Orthorhombic Ta3NbNi12 from first principles

This crystal was built from TaNi3 (I4/mmm) by replacing 25% of the Ta by Nb in an ordered pattern.

VASP relaxed the cell in r2SCAN, with PBE PAW potentials (Ni, Nb_sv, Ta_pv), a 450 eV cutoff, Gaussian smearing of 0.1 eV. A copy was also relaxed with PBEsol (VASP) and the machine-learned potential MACE-MPA-0.

Computing times, on virtual CPUs of a shared Intel Xeon server
Method | k-points | One run
r2SCAN (VASP) | 7×7×7 | 4.2 min on 16 CPUs
PBEsol (VASP) | 7×7×7 | 2.6 min on 8 CPUs
MACE-MPA-0 | n/a | under 1 s on 1 CPU
One run is the wall time to compute the 16-atom cell from scratch, at fixed geometry with those k-points, plus any analysis of its bands, orbitals and charges, which differs between methods.

The properties listed below are for a state with no moment on Ni. The density of states is a broadened average over interpolated bands, and can be 20% or more from the value at the Fermi level itself.

The crystal is orthorhombic (Immm). Its primitive cell in POSCAR format:
Ta3NbNi12
1.0
3.602 -3.602 0
1.7983 5.4003 3.7141
-5.4003 -1.7983 3.7141
Ni Nb Ta
12 1 3
Direct
0.5 0.5 0.5
0.5 0 0
0 0.7502 0.2498
0 0.2498 0.7502
0.0001 0.3753 0.1252
0.9999 0.8748 0.6247
0.4996 0.6247 0.8748
0.5004 0.1252 0.3753
0.5004 0.3753 0.1252
0.4996 0.8748 0.6247
0.9999 0.6247 0.8748
0.0001 0.1252 0.3753
0 0 0
0 0.5 0.5
0.5 0.2501 0.7499
0.5 0.7499 0.2501

At 0 K, MACE-MPA-0 finds no imaginary vibration in a supercell of 32 atoms.

Method | Formation energy (eV/atom) | Volume per atom (Å³) | Bulk modulus (GPa) | Density of states within 0.4 eV of E_F (states/eV per atom)
r2SCAN | −0.322 | 12.04 | n/a | 0.43
PBEsol | −0.369 | 11.90 | n/a | 0.46
MACE-MPA-0 | −0.341 | 12.50 | 223 | n/a

It has no band gap in r2SCAN, and the states at the Fermi level are mainly Ni d.